Crystal record: MnNi4 (I4/m)

The starting structure is a calculated one from the Alexandria database (agm003193711).

VASP relaxed the cell in PBEsol, with PBE PAW potentials (Mn_pv, Ni), a 500 eV cutoff, Gaussian smearing of 0.1 eV. That geometry also served for the hybrid HSE06 (our DFT code).

Computing times, on virtual CPUs of a shared AMD EPYC server
Method | k-points | One run
PBEsol (VASP) | 11×11×11 | not given
r2SCAN (our DFT code) | 11×11×11 | 94 s on 1 CPU
HSE06 (our DFT code) | 9×9×9 | 75 s on 12 CPUs
HSE12 (our DFT code) | 9×9×9 | 1.8 min on 12 CPUs
PBEsol+DMFT (w2dynamics) | 14×14×14 | not given
One run is the wall time to compute the 5-atom cell from scratch, at fixed geometry with those k-points, plus any analysis of its bands, orbitals and charges, which differs between methods. DMFT's k-points and times are for primitive cells, which can have fewer atoms, and one run covers its bands and all the iterations of its loop.

The formation energy's elemental references include antiferromagnetic fcc Mn. The anisotropy is the energy with the spins across an axis, as a mean over such directions, less that with them along it. Here that axis is the crystal's main axis of symmetry. It is the spin-orbit part alone, with no dipolar or shape energy, for a perfectly ordered crystal at 0 K, from the magnetic force theorem on a finer k-mesh than the one listed (in the first method, 21×21×21). In tests on 17 metals, PBEsol gave the measured sign for 16, but came within a factor of two for only 10. HSE06 tends to make a metal's bands too wide and its moments too large, so a GGA is often nearer to measurement. Bulk MnNi4 was computed with parallel spins. At its relaxed geometry under PBEsol, the lower of two antiparallel starts ends within 15 meV per magnetic atom, so the true order is left open.

data_MnNi4
_symmetry_space_group_name_H-M 'I4/m'
_symmetry_Int_Tables_number 87
_cell_length_a 5.534
_cell_length_b 5.534
_cell_length_c 3.52
_cell_angle_alpha 90
_cell_angle_beta 90
_cell_angle_gamma 90
loop_
_atom_site_label
_atom_site_fract_x
_atom_site_fract_y
_atom_site_fract_z
Mn1 0 0 0
Ni1 0.1969 0.4015 0

Method | Formation energy (eV/atom) | Spin moment per atom (μB) | Volume per atom (Å³) | Magnetocrystalline anisotropy (positive for an easy axis), in meV/atom
PBEsol | −0.028 | 1.11 | 10.78 | −0.036
HSE06 | n/a | 1.38 | n/a | n/a

It has no band gap in PBEsol, and the states at the Fermi level are mainly Ni d. It has none in HSE06 or HSE12 either. LDA in our DFT code disagrees on the spin moment per atom, giving 0.30 μB. Dynamical mean-field theory (PBEsol+DMFT in w2dynamics; U = 6 eV and J = 0.76 eV on Mn d; U = 8.5 eV and J = 0.93 eV on Ni d) describes the paramagnet at 600 K. Such results depend on U and J. The paramagnet is a metal whose carriers scatter off the localised d electrons of Mn, so no mass enhancement is given. It has unscreened d moments of up to 3.3 μB.

A sample of this composition has been made, with a cell that fits Fm-3m (Pal, 2014).

At 0 K, PBEsol finds no imaginary vibration at the zone centre.